Computed properties of In2Sc5TiAg4 (I4/mmm)

In2Sc5TiAg4 was derived from MgSc3Pd2 (P4/mmm) by replacing Pd by Ag, then replacing Mg by In, then replacing 16.7% of the Sc by Ti in an ordered pattern.

The DFT code relaxed the cell in r2SCAN, with the DFT code's soft PAW datasets, plane waves to 500 eV, Gaussian smearing of 0.1 eV. A copy was also relaxed with the hybrid HISS and PBEsol.

Computing times, on virtual CPUs of a shared AMD EPYC server
Method | k-points | One run
r2SCAN | 6×6×6 | 82 s on 2 CPUs
PBEsol | 6×6×6 | 92 s on 1 CPU
r2SCAN (second run) | 6×6×6 | 1.8 min on 1 CPU
HISS | 6×6×6 | 63 s on 16 CPUs
PBEsol+DMFT (w2dynamics) | 8×8×8 | not given
One run is the wall time to compute the 12-atom cell from scratch, at fixed geometry with those k-points, plus any analysis of its bands, orbitals and charges, which differs between methods. DMFT's k-points and times are for primitive cells, which can have fewer atoms, and one run covers its bands and all the iterations of its loop.

r2SCAN tends to overstate a metal's moments. HISS tends to make a metal's bands too wide and its moments too large, so a GGA is often nearer to measurement. HISS is a doubly range-separated hybrid on PBE, with exact exchange only at middle range. Bulk In2Sc5TiAg4 was computed with parallel spins. At its relaxed geometry under PBEsol, the lower of two antiparallel starts ends within 15 meV per magnetic atom, so the true order is left open. That test may not hold for r2SCAN, which finds much larger moments.

The crystal is tetragonal (I4/mmm). Its primitive cell in extended XYZ format, in Å:
12
Lattice="-3.4399 3.4399 0 -3.4399 -3.4399 0 3.4399 0 10.3338" pbc="T T T"
In -1.72 -1.72 5.167
In -1.72 1.72 5.167
Ti 0 0 0
Sc -3.44 0 0
Sc 0 0 3.232
Sc -3.44 0 3.315
Sc 0 0 7.019
Sc -3.44 0 7.102
Ag -1.72 -1.72 1.664
Ag -1.72 1.72 1.664
Ag -1.72 -1.72 8.67
Ag -1.72 1.72 8.67

At 0 K, r2SCAN finds no imaginary vibration at the zone centre, though PBEsol finds a vibration that is very soft or unstable.

Property | r2SCAN | HISS | PBEsol
Formation energy (eV/atom) | −0.313 | n/a | −0.295
Spin moment per atom (μB) | 0.19 | 0.19 | 0.15
Volume per atom (Å³) | 20.38 | 20.77 | 19.73
Bulk modulus (GPa) | n/a | n/a | 88

It has no band gap in r2SCAN. It has none in HISS either. Dynamical mean-field theory (PBEsol+DMFT in w2dynamics; U = 3.7 eV and J = 0.57 eV on Ti d) describes the paramagnet at 600 K. Such results depend on U and J. The paramagnet is a bad metal, in which d electrons of Ti scatter too strongly to form quasiparticles, so it has no mass enhancement. It has unscreened d moments of up to 1.5 μB.